Relaxed structures: BaSrAl2As2

One point defect at a time was put into BaSrAl2As2: Al vacancy (site 1 of 2); Sr vacancy; Ba vacancy. The perfect cell has 24 atoms. Its lattice was held, and the atoms relaxed.

A neutral Al vacancy (site 1 of 2) in BaSrAl2As2 (Pm), 24-atom cell, relaxed in PBEsol (VASP):
23
Lattice="-5.3249 0 7.1807 5.3854 0 7.2265 -5.3552 8.3983 -0.0229" pbc="T T T"
Al -3.093 4.128 2.769
Sr 0.123 2.1 3.489
Sr -5.494 6.29 3.558
As -2.418 8.298 4.706
As -1.763 0.082 4.92
As -1.763 4.117 4.92
Al -3.032 2.1 5.794
Al -8.361 6.476 5.843
Al -3.006 6.121 5.866
Ba 5.176 0.097 7.138
Ba -5.534 4.102 7.092
Ba 0.373 4.207 7.283
Ba -4.982 8.39 7.26
As -2.341 2.1 8.339
As -7.574 6.221 8.335
As -2.219 6.376 8.358
As 2.953 2.1 8.632
Al -3.123 4.32 9.51
Al -8.478 8.278 9.487
Al 2.292 0.071 9.995
Sr -0.376 2.1 10.759
Sr -5.463 6.307 10.761
As -2.388 4.299 11.909

A neutral Sr vacancy in BaSrAl2As2 (Pm), 24-atom cell, relaxed in PBEsol (VASP):
23
Lattice="-5.3249 0 7.1807 5.3854 0 7.2265 -5.3552 8.3983 -0.0229" pbc="T T T"
Al -3.137 4.238 2.442
Sr -5.442 6.319 3.544
As -7.424 8.397 4.729
As -2.069 4.201 4.752
As -2.076 8.397 4.825
Al -3.036 2.1 5.866
Al 2.503 2.1 5.941
Al -8.391 6.342 5.91
Al -3.036 6.255 5.933
Ba 0.056 0.027 7.144
Ba 0.056 4.172 7.144
Ba -5.284 0.047 7.272
Ba -5.284 4.152 7.272
As -2.265 2.1 8.379
As 2.976 2.1 8.4
As -2.271 6.248 8.409
As -7.626 6.349 8.386
Al -3.106 8.359 9.645
Al -3.229 0.12 9.765
Al -3.229 4.079 9.765
Sr -0.024 2.1 10.738
Sr -5.412 6.278 10.748
As -2.046 4.2 12.029

A neutral Ba vacancy in BaSrAl2As2 (Pm), 24-atom cell, relaxed in PBEsol (VASP):
23
Lattice="-5.3249 0 7.1807 5.3854 0 7.2265 -5.3552 8.3983 -0.0229" pbc="T T T"
Al -3.137 4.163 2.489
Sr -0.047 2.077 3.483
Sr -5.403 6.321 3.46
As -1.908 0 4.782
As 3.104 0 4.768
As -2.089 4.133 4.812
Al 2.298 2.147 5.932
Al -3.058 6.251 5.909
Al -8.481 6.469 5.934
Al -3.126 1.929 5.957
Ba -5.296 4.096 7.2
Ba 0.059 4.303 7.223
Ba 0.138 0 7.25
As -2.233 2.126 8.412
As 3.05 2.086 8.424
As -7.589 6.272 8.389
As -2.305 6.313 8.401
Al -3.067 0 9.519
Al -3.107 4.235 9.693
Al 2.251 0 9.761
Sr -0.09 2.073 10.831
Sr -5.445 6.325 10.808
As -2.058 4.266 12.016
